Relaxed structures: TaCo

In TaCo, every Co atom was replaced by Ni, Cu or Pt. Each began in the structure of TaCo, and the atoms and the lattice relaxed within its symmetry.

TaCo (Pm-3m), spin-polarized, not the ground state, relaxed in r2SCAN (VASP):
{"group": "Pm-3m", "cell": {"a": 3.072}, "sites": [["Co", "1b", 0.5, 0.5, 0.5], ["Ta", "1a", 0, 0, 0]]}

TaCo (Pm-3m), spin-polarized, not the ground state, relaxed in mBEEF (VASP):
{"group": "Pm-3m", "cell": {"a": 3.047}, "sites": [["Co", "1b", 0.5, 0.5, 0.5], ["Ta", "1a", 0, 0, 0]]}

TaCo (Pm-3m), spin-polarized, not the ground state, relaxed in MS2 (VASP):
{"group": "Pm-3m", "cell": {"a": 3.054}, "sites": [["Co", "1b", 0.5, 0.5, 0.5], ["Ta", "1a", 0, 0, 0]]}

TaCo (Pm-3m), spin-polarized, not the ground state, relaxed in HSE06 (VASP):
{"group": "Pm-3m", "cell": {"a": 3.082}, "sites": [["Co", "1b", 0.5, 0.5, 0.5], ["Ta", "1a", 0, 0, 0]]}

TaNi (Pm-3m), unstable to distortion according to a learned potential, relaxed in PBEsol (VASP):
{"group": "Pm-3m", "cell": {"a": 3.04}, "sites": [["Ni", "1b", 0.5, 0.5, 0.5], ["Ta", "1a", 0, 0, 0]]}

TaNi (Pm-3m), unstable to distortion according to a learned potential, relaxed in LDA (GPAW):
{"group": "Pm-3m", "cell": {"a": 3.012}, "sites": [["Ni", "1b", 0.5, 0.5, 0.5], ["Ta", "1a", 0, 0, 0]]}

TaNi (Pm-3m), unstable to distortion according to a learned potential, relaxed in mBEEF (VASP):
{"group": "Pm-3m", "cell": {"a": 3.027}, "sites": [["Ni", "1b", 0.5, 0.5, 0.5], ["Ta", "1a", 0, 0, 0]]}

TaNi (Pm-3m), unstable to distortion according to a learned potential, relaxed in MS2 (VASP):
{"group": "Pm-3m", "cell": {"a": 3.035}, "sites": [["Ni", "1b", 0.5, 0.5, 0.5], ["Ta", "1a", 0, 0, 0]]}

TaNi (Pm-3m), unstable to distortion according to a learned potential, relaxed in HSE06 (VASP):
{"group": "Pm-3m", "cell": {"a": 3.05}, "sites": [["Ni", "1b", 0.5, 0.5, 0.5], ["Ta", "1a", 0, 0, 0]]}

TaCu (Pm-3m), unstable to distortion according to a learned potential, relaxed in LDA (GPAW):
{"group": "Pm-3m", "cell": {"a": 3.054}, "sites": [["Cu", "1b", 0.5, 0.5, 0.5], ["Ta", "1a", 0, 0, 0]]}

TaCu (Pm-3m), unstable to distortion according to a learned potential, relaxed in mBEEF (VASP):
{"group": "Pm-3m", "cell": {"a": 3.073}, "sites": [["Cu", "1b", 0.5, 0.5, 0.5], ["Ta", "1a", 0, 0, 0]]}

TaCu (Pm-3m), unstable to distortion according to a learned potential, relaxed in MS2 (VASP):
{"group": "Pm-3m", "cell": {"a": 3.076}, "sites": [["Cu", "1b", 0.5, 0.5, 0.5], ["Ta", "1a", 0, 0, 0]]}

TaCu (Pm-3m), unstable to distortion according to a learned potential, relaxed in HSE06 (VASP):
{"group": "Pm-3m", "cell": {"a": 3.1}, "sites": [["Cu", "1b", 0.5, 0.5, 0.5], ["Ta", "1a", 0, 0, 0]]}

TaPt (Pm-3m), unstable to distortion according to a learned potential, relaxed in PBEsol (VASP):
{"group": "Pm-3m", "cell": {"a": 3.211}, "sites": [["Pt", "1b", 0.5, 0.5, 0.5], ["Ta", "1a", 0, 0, 0]]}

TaPt (Pm-3m), unstable to distortion according to a learned potential, relaxed in LDA (GPAW):
{"group": "Pm-3m", "cell": {"a": 3.188}, "sites": [["Pt", "1b", 0.5, 0.5, 0.5], ["Ta", "1a", 0, 0, 0]]}

TaPt (Pm-3m), unstable to distortion according to a learned potential, relaxed in mBEEF (VASP):
{"group": "Pm-3m", "cell": {"a": 3.191}, "sites": [["Pt", "1b", 0.5, 0.5, 0.5], ["Ta", "1a", 0, 0, 0]]}

TaPt (Pm-3m), unstable to distortion according to a learned potential, relaxed in MS2 (VASP):
{"group": "Pm-3m", "cell": {"a": 3.206}, "sites": [["Pt", "1b", 0.5, 0.5, 0.5], ["Ta", "1a", 0, 0, 0]]}

TaPt (Pm-3m), unstable to distortion according to a learned potential, relaxed in HSE06 (VASP):
{"group": "Pm-3m", "cell": {"a": 3.223}, "sites": [["Pt", "1b", 0.5, 0.5, 0.5], ["Ta", "1a", 0, 0, 0]]}

TaPt (Pm-3m), held on the lattice of TaCo, relaxed in r2SCAN (VASP):
{"group": "Pm-3m", "cell": {"a": 3.072}, "sites": [["Pt", "1b", 0.5, 0.5, 0.5], ["Ta", "1a", 0, 0, 0]]}

TaPt (Pm-3m), held on the lattice of TaCo, relaxed in PBEsol (VASP):
{"group": "Pm-3m", "cell": {"a": 3.038}, "sites": [["Pt", "1b", 0.5, 0.5, 0.5], ["Ta", "1a", 0, 0, 0]]}

TaPt (Pm-3m), held on the lattice of TaCo, relaxed in LDA (GPAW):
{"group": "Pm-3m", "cell": {"a": 2.997}, "sites": [["Pt", "1b", 0.5, 0.5, 0.5], ["Ta", "1a", 0, 0, 0]]}

TaPt (Pm-3m), held on the lattice of TaCo, relaxed in mBEEF (VASP):
{"group": "Pm-3m", "cell": {"a": 3.047}, "sites": [["Pt", "1b", 0.5, 0.5, 0.5], ["Ta", "1a", 0, 0, 0]]}

TaPt (Pm-3m), held on the lattice of TaCo, relaxed in MS2 (VASP):
{"group": "Pm-3m", "cell": {"a": 3.054}, "sites": [["Pt", "1b", 0.5, 0.5, 0.5], ["Ta", "1a", 0, 0, 0]]}

TaPt (Pm-3m), held on the lattice of TaCo, relaxed in HSE06 (VASP):
{"group": "Pm-3m", "cell": {"a": 3.082}, "sites": [["Pt", "1b", 0.5, 0.5, 0.5], ["Ta", "1a", 0, 0, 0]]}
